Relaxed structures: La2GaAlO6

In La2GaAlO6, one Ga atom in 4 was replaced by Zn, Ge or Pb. All runs used one cell of 40 atoms, in which the atoms and the lattice relaxed.

Zn substituting for Ga in La2GaAlO6 (R-3), 1 in 4, spin-polarized, relaxed in PBE (VASP):
{"group": "R-3", "cell": {"a": 11.053, "c": 13.321}, "sites": [["Al", "3a", 0, 0, 0], ["Al", "9e", 0, 0.5, 0], ["Ga", "9d", 0, 0.5, 0.5], ["La", "6c", 0, 0, 0.2528], ["La", "18f", 0.0008, 0.5, 0.7512], ["O", "18f", 0.0011, 0.7802, 0.2533], ["O", "18f", 0.0057, 0.2823, 0.2486], ["O", "18f", 0.0538, 0.1749, 0.413], ["O", "18f", 0.0543, 0.8912, 0.9182], ["Zn", "3b", 0, 0, 0.5]]}

Ge substituting for Ga in La2GaAlO6 (R-3), 1 in 4, spin-polarized, relaxed in PBE (VASP):
{"group": "R-3", "cell": {"a": 11.069, "c": 13.369}, "sites": [["Al", "3a", 0, 0, 0], ["Al", "9e", 0, 0.5, 0], ["Ga", "9d", 0, 0.5, 0.5], ["Ge", "3b", 0, 0, 0.5], ["La", "6c", 0, 0, 0.2509], ["La", "18f", 0.0048, 0.5032, 0.751], ["O", "18f", 0.0005, 0.2196, 0.7447], ["O", "18f", 0.0082, 0.2839, 0.2462], ["O", "18f", 0.0509, 0.1749, 0.4137], ["O", "18f", 0.0577, 0.8946, 0.9185]]}

Pb substituting for Ga in La2GaAlO6 (R-3), 1 in 4, spin-polarized, relaxed in PBE (VASP):
{"group": "R-3", "cell": {"a": 11.192, "c": 13.52}, "sites": [["Al", "3a", 0, 0, 0], ["Al", "9e", 0, 0.5, 0], ["Ga", "9d", 0, 0.5, 0.5], ["La", "6c", 0, 0, 0.2494], ["La", "18f", 0.013, 0.5101, 0.7518], ["O", "18f", 0.008, 0.2192, 0.7391], ["O", "18f", 0.015, 0.2893, 0.2372], ["O", "18f", 0.0422, 0.186, 0.4081], ["O", "18f", 0.0657, 0.9028, 0.919], ["Pb", "3b", 0, 0, 0.5]]}
